Relaxed structures: MgCd5STe5

One point defect at a time was put into MgCd5STe5: Cd vacancy (site 2 of 5); S-on-Te antisite (site 2 of 5); S-on-Te antisite (site 3 of 5). The perfect cell has 36 atoms. Its lattice was held, and the atoms relaxed.

MgCd5STe5 (P3m1), relaxed in r2SCAN+D3(BJ)-ATM:
{"group": "P3m1", "cell": {"a": 4.514, "c": 22.212}, "sites": [["Cd", "1a", 0, 0, 0.1632], ["Cd", "1a", 0, 0, 0.5092], ["Cd", "1c", "2/3", "1/3", 0.3362], ["Cd", "1c", "2/3", "1/3", 0.683], ["Cd", "1c", "2/3", "1/3", 0.9903], ["Mg", "1a", 0, 0, 0.8186], ["S", "1c", "2/3", "1/3", 0.7971], ["Te", "1a", 0, 0, 0.2905], ["Te", "1a", 0, 0, 0.6365], ["Te", "1a", 0, 0, 0.9443], ["Te", "1c", "2/3", "1/3", 0.1175], ["Te", "1c", "2/3", "1/3", 0.4636]]}

A neutral Cd vacancy (site 2 of 5) in MgCd5STe5 (P3m1), 36-atom cell, spin-polarized, relaxed in r2SCAN:
{"group": "P31m", "cell": {"a": 7.86, "c": 22.301}, "sites": [["Cd", "1a", 0, 0, 0.491], ["Cd", "2b", "1/3", "2/3", 0.4926], ["Cd", "2b", "1/3", "2/3", 0.8421], ["Cd", "3c", 0, 0.319, 0.6673], ["Cd", "3c", 0, 0.331, 0.0031], ["Cd", "3c", 0, 0.3347, 0.3169], ["Mg", "1a", 0, 0, 0.1806], ["Mg", "2b", "1/3", "2/3", 0.1787], ["S", "3c", 0, 0.3345, 0.2026], ["Te", "1a", 0, 0, 0.0549], ["Te", "1a", 0, 0, 0.3631], ["Te", "1a", 0, 0, 0.722], ["Te", "2b", "1/3", "2/3", 0.0519], ["Te", "2b", "1/3", "2/3", 0.3645], ["Te", "2b", "1/3", "2/3", 0.7114], ["Te", "3c", 0, 0.3031, 0.8779], ["Te", "3c", 0, 0.3323, 0.5386]]}

A neutral Cd vacancy (site 2 of 5) in MgCd5STe5 (P3m1), 36-atom cell, spin-polarized, relaxed in PBEsol:
{"group": "P31m", "cell": {"a": 7.794, "c": 22.041}, "sites": [["Cd", "1a", 0, 0, 0.4909], ["Cd", "2b", "1/3", "2/3", 0.4935], ["Cd", "2b", "1/3", "2/3", 0.8428], ["Cd", "3c", 0, 0.3176, 0.6684], ["Cd", "3c", 0, 0.3299, 0.0017], ["Cd", "3c", 0, 0.3355, 0.3169], ["Mg", "1a", 0, 0, 0.1816], ["Mg", "2b", "1/3", "2/3", 0.1786], ["S", "3c", 0, 0.3349, 0.2023], ["Te", "1a", 0, 0, 0.0545], ["Te", "1a", 0, 0, 0.3628], ["Te", "1a", 0, 0, 0.7251], ["Te", "2b", "1/3", "2/3", 0.0503], ["Te", "2b", "1/3", "2/3", 0.3651], ["Te", "2b", "1/3", "2/3", 0.7118], ["Te", "3c", 0, 0.2967, 0.8762], ["Te", "3c", 0, 0.3314, 0.5393]]}

A neutral Cd vacancy (site 2 of 5) in MgCd5STe5 (P3m1), 36-atom cell, spin-polarized, relaxed in r2SCAN+D3(BJ)-ATM:
{"group": "P31m", "cell": {"a": 7.819, "c": 22.212}, "sites": [["Cd", "1a", 0, 0, 0.4906], ["Cd", "2b", "1/3", "2/3", 0.4929], ["Cd", "2b", "1/3", "2/3", 0.8424], ["Cd", "3c", 0, 0.318, 0.6677], ["Cd", "3c", 0, 0.3304, 0.0025], ["Cd", "3c", 0, 0.3353, 0.3166], ["Mg", "1a", 0, 0, 0.1809], ["Mg", "2b", "1/3", "2/3", 0.1784], ["S", "3c", 0, 0.3348, 0.2022], ["Te", "1a", 0, 0, 0.0552], ["Te", "1a", 0, 0, 0.3629], ["Te", "1a", 0, 0, 0.7237], ["Te", "2b", "1/3", "2/3", 0.0516], ["Te", "2b", "1/3", "2/3", 0.3649], ["Te", "2b", "1/3", "2/3", 0.7117], ["Te", "3c", 0, 0.2995, 0.8773], ["Te", "3c", 0, 0.3317, 0.539]]}

A neutral S-on-Te antisite (site 2 of 5) in MgCd5STe5 (P3m1), 36-atom cell, relaxed in r2SCAN:
{"group": "P31m", "cell": {"a": 7.86, "c": 22.301}, "sites": [["Cd", "1a", 0, 0, 0.4891], ["Cd", "1a", 0, 0, 0.8253], ["Cd", "2b", "1/3", "2/3", 0.496], ["Cd", "2b", "1/3", "2/3", 0.8357], ["Cd", "3c", 0, 0.309, 0.6688], ["Cd", "3c", 0, 0.3305, 0.0068], ["Cd", "3c", 0, 0.3376, 0.3182], ["Mg", "1a", 0, 0, 0.1819], ["Mg", "2b", "1/3", "2/3", 0.1795], ["S", "1a", 0, 0, 0.7086], ["S", "3c", 0, 0.3352, 0.2037], ["Te", "1a", 0, 0, 0.0554], ["Te", "1a", 0, 0, 0.3621], ["Te", "2b", "1/3", "2/3", 0.0527], ["Te", "2b", "1/3", "2/3", 0.3671], ["Te", "2b", "1/3", "2/3", 0.7081], ["Te", "3c", 0, 0.3271, 0.8787], ["Te", "3c", 0, 0.3278, 0.5402]]}

A neutral S-on-Te antisite (site 2 of 5) in MgCd5STe5 (P3m1), 36-atom cell, relaxed in PBEsol:
{"group": "P31m", "cell": {"a": 7.794, "c": 22.041}, "sites": [["Cd", "1a", 0, 0, 0.489], ["Cd", "1a", 0, 0, 0.8252], ["Cd", "2b", "1/3", "2/3", 0.4962], ["Cd", "2b", "1/3", "2/3", 0.8357], ["Cd", "3c", 0, 0.309, 0.6689], ["Cd", "3c", 0, 0.3302, 0.0067], ["Cd", "3c", 0, 0.3379, 0.3183], ["Mg", "1a", 0, 0, 0.1832], ["Mg", "2b", "1/3", "2/3", 0.1803], ["S", "1a", 0, 0, 0.7084], ["S", "3c", 0, 0.3352, 0.2035], ["Te", "1a", 0, 0, 0.0554], ["Te", "1a", 0, 0, 0.3617], ["Te", "2b", "1/3", "2/3", 0.0522], ["Te", "2b", "1/3", "2/3", 0.3672], ["Te", "2b", "1/3", "2/3", 0.7079], ["Te", "3c", 0, 0.327, 0.8785], ["Te", "3c", 0, 0.3276, 0.54]]}

A neutral S-on-Te antisite (site 2 of 5) in MgCd5STe5 (P3m1), 36-atom cell, relaxed in r2SCAN+D3(BJ)-ATM:
{"group": "P31m", "cell": {"a": 7.819, "c": 22.212}, "sites": [["Cd", "1a", 0, 0, 0.4887], ["Cd", "1a", 0, 0, 0.8251], ["Cd", "2b", "1/3", "2/3", 0.496], ["Cd", "2b", "1/3", "2/3", 0.8357], ["Cd", "3c", 0, 0.309, 0.6688], ["Cd", "3c", 0, 0.3303, 0.0068], ["Cd", "3c", 0, 0.338, 0.318], ["Mg", "1a", 0, 0, 0.1822], ["Mg", "2b", "1/3", "2/3", 0.1796], ["S", "1a", 0, 0, 0.7086], ["S", "3c", 0, 0.3353, 0.2034], ["Te", "1a", 0, 0, 0.0558], ["Te", "1a", 0, 0, 0.3618], ["Te", "2b", "1/3", "2/3", 0.0529], ["Te", "2b", "1/3", "2/3", 0.3673], ["Te", "2b", "1/3", "2/3", 0.7082], ["Te", "3c", 0, 0.3268, 0.8788], ["Te", "3c", 0, 0.3276, 0.5403]]}

A neutral S-on-Te antisite (site 3 of 5) in MgCd5STe5 (P3m1), 36-atom cell, relaxed in r2SCAN:
{"group": "P31m", "cell": {"a": 7.86, "c": 22.301}, "sites": [["Cd", "1a", 0, 0, 0.0109], ["Cd", "1a", 0, 0, 0.3173], ["Cd", "1a", 0, 0, 0.6521], ["Cd", "2b", "1/3", "2/3", 0.0076], ["Cd", "2b", "1/3", "2/3", 0.3214], ["Cd", "2b", "1/3", "2/3", 0.6629], ["Cd", "3c", 0, 0.67, 0.834], ["Cd", "3c", 0, 0.6907, 0.4959], ["Mg", "3c", 0, 0.6653, 0.1821], ["S", "1a", 0, 0, 0.2034], ["S", "1a", 0, 0, 0.5354], ["S", "2b", "1/3", "2/3", 0.2065], ["Te", "1a", 0, 0, 0.8826], ["Te", "2b", "1/3", "2/3", 0.5353], ["Te", "2b", "1/3", "2/3", 0.8795], ["Te", "3c", 0, 0.6647, 0.0554], ["Te", "3c", 0, 0.6706, 0.3673], ["Te", "3c", 0, 0.6731, 0.7058]]}

A neutral S-on-Te antisite (site 3 of 5) in MgCd5STe5 (P3m1), 36-atom cell, relaxed in PBEsol:
{"group": "P31m", "cell": {"a": 7.794, "c": 22.041}, "sites": [["Cd", "1a", 0, 0, 0.0109], ["Cd", "1a", 0, 0, 0.3171], ["Cd", "1a", 0, 0, 0.6522], ["Cd", "2b", "1/3", "2/3", 0.0074], ["Cd", "2b", "1/3", "2/3", 0.3216], ["Cd", "2b", "1/3", "2/3", 0.6629], ["Cd", "3c", 0, 0.6701, 0.834], ["Cd", "3c", 0, 0.6908, 0.4961], ["Mg", "3c", 0, 0.6652, 0.1831], ["S", "1a", 0, 0, 0.203], ["S", "1a", 0, 0, 0.5354], ["S", "2b", "1/3", "2/3", 0.2065], ["Te", "1a", 0, 0, 0.8825], ["Te", "2b", "1/3", "2/3", 0.5351], ["Te", "2b", "1/3", "2/3", 0.8792], ["Te", "3c", 0, 0.6645, 0.0551], ["Te", "3c", 0, 0.6707, 0.3673], ["Te", "3c", 0, 0.6731, 0.7056]]}

A neutral S-on-Te antisite (site 3 of 5) in MgCd5STe5 (P3m1), 36-atom cell, relaxed in r2SCAN+D3(BJ)-ATM:
{"group": "P31m", "cell": {"a": 7.819, "c": 22.212}, "sites": [["Cd", "1a", 0, 0, 0.0111], ["Cd", "1a", 0, 0, 0.317], ["Cd", "1a", 0, 0, 0.6519], ["Cd", "2b", "1/3", "2/3", 0.0074], ["Cd", "2b", "1/3", "2/3", 0.3213], ["Cd", "2b", "1/3", "2/3", 0.6629], ["Cd", "3c", 0, 0.6703, 0.8339], ["Cd", "3c", 0, 0.6907, 0.4959], ["Mg", "3c", 0, 0.6652, 0.1823], ["S", "1a", 0, 0, 0.2031], ["S", "1a", 0, 0, 0.5354], ["S", "2b", "1/3", "2/3", 0.2063], ["Te", "1a", 0, 0, 0.883], ["Te", "2b", "1/3", "2/3", 0.5353], ["Te", "2b", "1/3", "2/3", 0.8795], ["Te", "3c", 0, 0.6644, 0.0557], ["Te", "3c", 0, 0.6706, 0.3674], ["Te", "3c", 0, 0.6734, 0.7059]]}
